LaFeAl3 (Pm-3m)

LaFeAl3 was built from LaRuAl3 (Pm-3m) by replacing Ru by Fe.

How was it computed?
The geometry is from r2SCAN (our DFT code, 500 eV cutoff) under symmetry constraints. Single-point runs followed with the hybrid HSE06 (our DFT code). Values from PBEsol (our DFT code) follow a separate relaxation.

Computing times, on virtual CPUs of a shared AMD EPYC server
Method | k-points | One run
r2SCAN (our DFT code) | 8×8×8 | 22 s on 1 CPU
PBEsol (our DFT code) | 8×8×8 | 12 s on 1 CPU
revTPSS (VASP) | 8×8×8 | not given
HSE06 (our DFT code) | 8×8×8 | 32 s on 4 CPUs
PBEsol+DMFT (w2dynamics) | 14×14×14 | not given
One run is the wall time to compute the 5-atom cell from scratch, at fixed geometry with those k-points, plus any analysis of its bands, orbitals and charges, which differs between methods. DMFT's k-points and times are for primitive cells, which can have fewer atoms, and one run covers its bands and all the iterations of its loop.

The properties listed below are for a state with no moment on Fe. HSE06 tends to make a metal's bands too wide and its moments too large, so a GGA is often nearer to measurement. The density of states is a broadened average over interpolated bands, and can be 20% or more from the value at the Fermi level itself.

Where are the atoms?
The crystal is cubic (Pm-3m). Its primitive cell in fractional coordinates:
a, b, c = 4.562, 4.562, 4.562 Å; α, β, γ = 90°, 90°, 90°
Al 0 0.5 0.5
Al 0.5 0 0.5
Al 0.5 0.5 0
Fe 0.5 0.5 0.5
La 0 0 0

What is known of its stability?
At 0 K, PBEsol finds no imaginary vibration at the zone centre.

What does the calculation predict?
Property | Method and value
Formation energy (eV/atom) | r2SCAN gives −0.333, PBEsol gives −0.426
Volume per atom (Å³) | r2SCAN gives 18.98, PBEsol gives 18.70
Bulk modulus (GPa) | PBEsol gives 94
Density of states within 0.4 eV of E_F (states/eV per atom) | r2SCAN gives 0.33, HSE06 gives 0.24, PBEsol gives 0.36
Shear modulus (GPa) | PBEsol gives 69
Debye temperature from elasticity (K) | PBEsol gives 466

It has no band gap in r2SCAN, and the states at the Fermi level are mainly Fe d and La d. It has none in HSE06 either. N12 in the program VASP disagrees on the formation energy, giving −0.548 eV/atom. RPA@r2SCAN in the program VASP has no result, as it didn't converge within the allowed steps. Dynamical mean-field theory (PBEsol+DMFT in w2dynamics; U = 6.6 eV and J = 0.82 eV on Fe d; no 4f states) describes the paramagnet at 600 K. Such results depend on U and J. The paramagnet is a Fermi liquid. It has a mass enhancement of 1.2 and no large unscreened d moment.